Sm2NiAl6Ge4 (R-3m)

The starting structure is that of Tb2PtAl6Si4 (R-3m), with Tb replaced by Sm, Pt replaced by Ni, and Si replaced by Ge.

VASP relaxed the atoms and the lattice in PBE, with PBE PAW potentials (Al, Ni_pv, Ge_d, Sm_3), a 520 eV cutoff, Gaussian smearing of 0.1 eV and 7×7×7 k-points along the computed cell's own vectors. The spins are collinear and spin–orbit coupling is left out, so no moment has an orbital part. An atom's moment is the part within a sphere round it, so the atoms' moments needn't add up to the cell's.

Computing times, on virtual CPUs of a shared Intel Xeon server
Method | k-points | Work | Runs | Total CPU time
PBE (VASP) | 7×7×7 | 1 cell of 13 atoms, relaxed | 6 | 13 h
A total includes any relaxation, mostly from another method's geometry, and further runs for band edges, spin states, other properties or references, whose cells and meshes can differ.

The 4f electrons of Sm are frozen in the core, as in Sm³⁺, so no computed moment includes theirs. By Hund's rules the free ion has 0.71 μB, from spin and orbit together, and a crystal's field can lower that. The PBE formation energy is against the pure elements, each relaxed by the same method, and has no fitted corrections. In a test on known compounds, such values lay typically 0.05 eV per atom from measured enthalpies, and over 0.18 in one case of ten. It doesn't show whether the crystal is stable against other compounds.

The crystal is trigonal, R-3m (No. 166, hexagonal axes), with a = 4.177 Å, c = 51.733 Å. These and the sites are of the conventional cell, and the computed one has 13 atoms.

Element | Site | Position | Spin moment in PBE, without the 4f electrons of Sm (μB)
Al | 6c | 0, 0, 0.0461 | 0.00
Al | 6c | 0, 0, 0.1848 | 0.00
Al | 6c | 0, 0, 0.3210 | 0.00
Ni | 3a | 0, 0, 0 | 0.00
Ge | 6c | 0, 0, 0.2683 | 0.00
Ge | 6c | 0, 0, 0.1344 | 0.00
Sm | 6c | 0, 0, 0.4319 | 0.00

Net spin moment of the 13-atom cell, without the 4f electrons of Sm: PBE gives 0.00 μB
Formation energy: PBE gives −0.471 eV/atom
Volume: PBE gives 20.04 Å³ per atom

In PBE the state given has no atom with a moment of 0.1 μB or more, and no gap or one of under 0.1 eV. Its spins started with sizes of 1.5 μB on Ni. The crystal was first relaxed from a start with parallel spins, and two other patterns of signs were then tried at that geometry. Both ended with much the same moments as the first. An order that wasn't tried may lie lower. The relaxation kept the symmetry of the atoms and their starting spins. Any distortions of under 0.02 Å were then averaged out.